Relaxed structures from a DFT study of Ba on Zr's site in ZrO2 (Pca21)

They can include metastable forms and reference structures, such as a clean host or a free molecule. Learned potentials proposed many of the starting structures, and made any amorphous part.

A periodic cell (BaO64Zr31), relaxed in DD-RSH-CAM:
96
Lattice="10.5722 0 0 5.2861 -10.1442 0 5.2861 0 -10.1948" pbc="T T T"
Ba 10.49 -8.989 -9.868
O 18.01 -9.945 -9.085
O 9.925 -0.182 -9.047
O 12.702 -9.859 -8.891
O 17.275 -5.327 -8.9
O 11.978 -5.194 -8.904
O 9.329 -4.887 -8.915
O 14.602 -4.875 -8.918
O 6.546 -0.817 -8.848
O 11.438 -2.733 -8.581
O 8.748 -7.328 -8.466
O 13.973 -7.279 -8.509
O 16.565 -7.906 -8.371
O 8.691 -2.319 -8.405
O 14.069 -2.147 -8.394
O 16.504 -3.092 -8.346
O 11.423 -7.772 -7.864
Zr 15.648 -6.213 -7.688
Zr 7.724 -3.943 -7.681
Zr 13.048 -3.839 -7.674
Zr 10.36 -6.176 -7.566
Zr 18.283 -8.768 -7.512
Zr 10.395 -1.367 -7.524
Zr 13.179 -8.583 -7.222
Zr 5.305 -1.538 -7.243
O 9.145 -10.051 -6.558
O 11.725 -0.108 -6.45
O 14.4 -10.056 -6.365
O 14.375 -4.9 -6.354
O 6.432 -5.248 -6.33
O 11.732 -5.178 -6.311
O 9.047 -4.9 -6.325
O 6.483 -0.063 -6.329
O 14.864 -7.435 -6.068
O 6.918 -2.662 -6.059
O 12.314 -2.734 -5.987
O 17.612 -7.859 -5.791
O 9.697 -7.309 -5.844
O 9.67 -2.314 -5.827
O 4.38 -2.32 -5.669
O 12.428 -7.884 -5.48
Zr 15.938 -8.974 -5.101
Zr 10.645 -8.925 -5.081
Zr 8.022 -1.173 -5.066
Zr 13.274 -1.138 -5.132
Zr 8.056 -6.261 -5.014
Zr 13.339 -6.146 -4.969
Zr 5.415 -3.964 -5.014
Zr 10.679 -3.884 -5.005
O 9.285 -9.978 -3.911
O 11.913 -0.143 -3.911
O 14.58 -9.972 -3.841
O 6.729 -5.194 -3.81
O 11.998 -5.176 -3.764
O 9.36 -4.936 -3.793
O 14.653 -4.93 -3.796
O 6.648 -0.183 -3.813
O 5.929 -7.925 -3.373
O 5.977 -2.836 -3.357
O 8.599 -2.256 -3.375
O 8.616 -7.299 -3.31
O 13.904 -7.28 -3.308
O 11.235 -2.826 -3.304
O 3.253 -2.16 -3.311
O 11.183 -7.985 -3.228
Zr 12.991 -8.971 -2.565
Zr 5.063 -1.152 -2.59
Zr 7.671 -8.972 -2.497
Zr 5.091 -6.313 -2.492
Zr 10.362 -6.312 -2.483
Zr 7.741 -3.879 -2.548
Zr 13.005 -3.778 -2.46
Zr 10.381 -1.144 -2.511
O 1.306 -0.315 -1.377
O 8.937 -0.035 -1.373
O 9.142 -9.909 -1.303
O 6.416 -5.187 -1.282
O 11.718 -5.226 -1.257
O 9.063 -4.923 -1.275
O 3.776 -4.793 -1.272
O 6.408 -0.21 -1.271
O 7.172 -7.781 -0.934
O 4.497 -2.253 -0.879
O 12.482 -7.894 -0.836
O 4.434 -7.08 -0.837
O 7.105 -2.886 -0.842
O 9.785 -2.275 -0.787
O 9.847 -7.264 -0.718
O 1.875 -2.885 -0.674
Zr 13.35 -6.221 -0.062
Zr 8.014 -1.339 -0.059
Zr 10.828 -8.937 -0.002
Zr 8.038 -6.268 -0.033
Zr 5.377 -3.899 -0.043
Zr 10.696 -3.895 0.001
Zr 2.921 -1.185 -0.001

A periodic cell (BaO64Zr31, charge -2), relaxed in DD-RSH-CAM:
96
Lattice="10.5722 0 0 5.2861 -10.1442 0 5.2861 0 -10.1948" pbc="T T T"
Zr 16.008 -8.938 -10.183
Zr 16.021 -3.869 -10.158
Zr 8.078 -1.158 -10.192
Ba 10.62 -8.858 -10.144
Zr 13.325 -1.235 -10.149
O 14.669 -9.987 -8.908
O 12.005 -5.267 -8.93
O 17.299 -5.234 -8.891
O 9.353 -4.909 -8.926
O 14.685 -4.949 -8.917
O 11.951 -0.192 -8.93
O 6.822 -0.278 -8.762
O 14.466 -0.031 -8.736
O 8.72 -7.347 -8.459
O 16.612 -7.938 -8.387
O 13.971 -7.334 -8.437
O 6.001 -2.885 -8.363
O 11.305 -2.874 -8.41
O 13.961 -2.372 -8.432
O 8.683 -2.258 -8.398
O 11.396 -7.889 -7.957
Zr 10.395 -1.212 -7.662
Zr 13.068 -8.974 -7.573
Zr 18.332 -8.996 -7.65
Zr 10.38 -6.253 -7.589
Zr 15.697 -6.282 -7.643
Zr 7.762 -3.881 -7.643
Zr 13.04 -3.931 -7.635
Zr 5.127 -1.214 -7.596
O 6.462 -5.238 -6.365
O 9.1 -4.915 -6.361
O 14.399 -4.936 -6.38
O 11.765 -0.17 -6.399
O 9.126 -9.959 -6.284
O 14.424 -10.018 -6.347
O 11.748 -5.246 -6.337
O 6.465 -0.19 -6.289
O 7.213 -7.926 -5.864
O 15.136 -7.301 -5.874
O 7.199 -2.85 -5.86
O 9.846 -2.237 -5.862
O 9.852 -7.255 -5.789
O 12.49 -2.86 -5.844
O 4.547 -2.229 -5.846
O 12.572 -8.011 -5.659
Zr 16.033 -8.962 -5.095
Zr 10.742 -8.942 -5.076
Zr 8.097 -6.282 -5.075
Zr 13.381 -6.275 -5.066
Zr 5.458 -3.881 -5.105
Zr 10.731 -3.872 -5.075
Zr 8.092 -1.196 -5.069
Zr 13.373 -1.186 -5.075
O 14.667 -4.892 -3.853
O 12.029 -0.123 -3.888
O 9.406 -9.987 -3.786
O 14.691 -9.98 -3.824
O 6.763 -5.197 -3.842
O 12.028 -5.227 -3.801
O 9.394 -4.905 -3.82
O 6.746 -0.176 -3.781
O 6.018 -7.901 -3.331
O 11.285 -7.935 -3.257
O 8.696 -7.291 -3.342
O 13.948 -7.28 -3.319
O 6.001 -2.842 -3.322
O 11.281 -2.835 -3.307
O 3.355 -2.188 -3.288
O 8.662 -2.247 -3.346
Zr 7.791 -8.964 -2.555
Zr 5.126 -6.213 -2.592
Zr 13.036 -8.952 -2.543
Zr 10.418 -6.255 -2.543
Zr 7.762 -3.874 -2.55
Zr 13.033 -3.835 -2.532
Zr 5.134 -1.177 -2.512
Zr 10.402 -1.182 -2.508
O 1.363 -0.333 -1.395
O 8.94 -0.04 -1.374
O 6.469 -5.167 -1.308
O 11.775 -5.22 -1.269
O 9.127 -4.886 -1.282
O 3.824 -4.671 -1.288
O 6.416 -0.128 -1.26
O 9.15 -9.913 -1.247
O 7.384 -7.783 -0.938
O 4.447 -6.922 -0.898
O 7.17 -2.844 -0.789
O 12.551 -7.951 -0.733
O 9.948 -7.218 -0.734
O 1.906 -2.877 -0.696
O 9.853 -2.233 -0.736
O 4.571 -2.15 -0.718
Zr 8.13 -6.239 -0.007
Zr 13.362 -6.196 -0.032
Zr 5.412 -3.881 -0.012

A periodic cell (BaO64Zr31, charge -1, net moment 1 μB), relaxed in DD-RSH-CAM:
96
Lattice="10.5722 0 0 5.2861 -10.1442 0 5.2861 0 -10.1948" pbc="T T T"
Zr 16.006 -8.96 -10.181
Ba 10.572 -8.794 -10.19
Zr 10.719 -3.906 -10.188
Zr 15.997 -3.859 -10.155
Zr 13.326 -1.23 -10.161
Zr 18.531 -6.214 -10.131
O 14.662 -9.987 -8.924
O 12.004 -5.268 -8.936
O 17.274 -5.224 -8.867
O 9.322 -4.878 -8.898
O 14.682 -4.946 -8.904
O 11.946 -0.195 -8.932
O 6.782 -0.235 -8.814
O 14.466 -0.007 -8.766
O 16.624 -7.919 -8.41
O 8.705 -7.335 -8.44
O 13.973 -7.33 -8.42
O 6.008 -2.865 -8.375
O 11.3 -2.879 -8.417
O 13.959 -2.361 -8.44
O 8.667 -2.226 -8.39
O 11.384 -7.879 -7.978
Zr 10.392 -1.212 -7.665
Zr 13.049 -8.973 -7.59
Zr 18.327 -9.005 -7.648
Zr 15.685 -6.284 -7.619
Zr 10.38 -6.238 -7.584
Zr 7.768 -3.86 -7.629
Zr 13.043 -3.923 -7.632
Zr 5.119 -1.194 -7.625
O 14.432 -10.005 -6.362
O 6.462 -5.226 -6.364
O 14.389 -4.939 -6.37
O 11.769 -0.174 -6.403
O 9.128 -9.96 -6.297
O 11.751 -5.248 -6.332
O 9.105 -4.908 -6.348
O 6.469 -0.185 -6.316
O 7.207 -7.93 -5.863
O 7.197 -2.844 -5.855
O 4.545 -2.224 -5.867
O 9.848 -2.235 -5.865
O 9.857 -7.257 -5.789
O 15.147 -7.287 -5.833
O 12.487 -2.86 -5.849
O 12.576 -8.011 -5.654
Zr 10.741 -8.952 -5.081
Zr 16.035 -8.976 -5.106
Zr 8.112 -6.29 -5.086
Zr 5.457 -3.863 -5.119
Zr 10.73 -3.873 -5.076
Zr 8.097 -1.188 -5.081
Zr 13.375 -1.19 -5.082
Zr 13.382 -6.283 -5.049
O 12.024 -0.132 -3.887
O 9.404 -10.002 -3.792
O 14.683 -9.973 -3.837
O 6.754 -5.223 -3.847
O 12.034 -5.234 -3.786
O 9.392 -4.908 -3.814
O 14.679 -4.883 -3.846
O 6.738 -0.189 -3.8
O 8.675 -2.244 -3.356
O 6.017 -7.919 -3.303
O 11.294 -7.937 -3.257
O 8.693 -7.3 -3.34
O 13.983 -7.269 -3.255
O 6.011 -2.855 -3.329
O 11.299 -2.854 -3.296
O 3.356 -2.214 -3.301
Zr 5.198 -6.189 -2.678
Zr 7.804 -8.98 -2.551
Zr 13.033 -8.967 -2.573
Zr 7.776 -3.871 -2.552
Zr 10.411 -6.261 -2.541
Zr 13.018 -3.84 -2.526
Zr 5.133 -1.2 -2.519
Zr 10.402 -1.182 -2.519
O 1.347 -0.328 -1.39
O 8.947 -0.039 -1.393
O 9.149 -9.952 -1.25
O 6.488 -5.157 -1.339
O 9.128 -4.891 -1.274
O 3.826 -4.848 -1.256
O 6.415 -0.133 -1.267
O 11.752 -5.229 -1.247
O 7.393 -7.795 -0.923
O 4.547 -6.694 -0.754
O 7.174 -2.846 -0.788
O 4.545 -2.228 -0.755
O 12.62 -7.963 -0.727
O 9.963 -7.238 -0.732
O 1.928 -2.91 -0.705
O 9.855 -2.232 -0.749
Zr 8.145 -6.246 0
Zr 2.774 -1.162 0
